PbGa2ZrO6 (R32)

PbGa2ZrO6 was built from SrAl2ZrO6 (R32; itself made from LaAlO3 by substitution) by replacing Al by Ga, then replacing Sr by Pb.

How was it computed?
PBEsol: plane-wave DFT (VASP), gave the structure
PBE0@PBE: hybrid DFT (GPAW), at the PBEsol geometry
MACE-MPA-0: machine-learned potential, relaxed for itself

Computing times, on virtual CPUs of a shared server
Method | k-points | One run
PBEsol (VASP) | 6×6×6 | not given
PBE0@PBE (GPAW) | 3×3×3 | 1.9 min on 2 CPUs
MACE-MPA-0 | n/a | under 1 s on 1 CPU
One run is the wall time to compute the 10-atom cell from scratch, at fixed geometry with those k-points, plus any analysis of its bands, orbitals and charges, which differs between methods.

A machine-learned potential finds that this structure, once disturbed, distorts and gains at least 120 meV per atom. The PBE0@PBE k-mesh misses a band edge, which was reached by a step of 0.12 eV along the PBEsol bands. Spin-orbit coupling is left out of the properties listed below, though the crystal holds Pb. In PBEsol, the valence edge lies off the points of symmetry and was only roughly located, which at times puts the hole mass 10% or more off.

Where are the atoms?
The crystal is trigonal (R32). Its primitive cell in POSCAR format:
PbGa2ZrO6
1.0
2.7246 1.5731 4.38
-2.7246 1.5731 4.38
0 -3.1461 4.38
O Ga Pb Zr
6 2 1 1
Direct
0.6255 0 0.3745
0 0.3745 0.6255
0.3745 0.6255 0
0.9385 0.5 0.0615
0.0615 0.9385 0.5
0.5 0.0615 0.9385
0.752 0.752 0.752
0.248 0.248 0.248
0.5 0.5 0.5
0 0 0

What does the calculation predict?
Band gap (eV): PBEsol gives 1.82, PBE0@PBE gives 4.00
Formation energy (eV/atom): PBEsol gives −2.044, MACE-MPA-0 gives −2.057
Volume per atom (Å³): PBEsol gives 11.26, MACE-MPA-0 gives 11.80
Harmonic-mean electron mass (m_e): PBEsol gives 0.727
Harmonic-mean hole mass (m_e): PBEsol gives 1.43

In PBEsol the gap is indirect; the valence edge is mainly O p and Pb s; the conduction edge is mainly Zr d and Ga s.

What is known of its stability?
At 0 K, MACE-MPA-0 finds it unstable, with imaginary vibration at the zone centre (down to 260i cm⁻¹).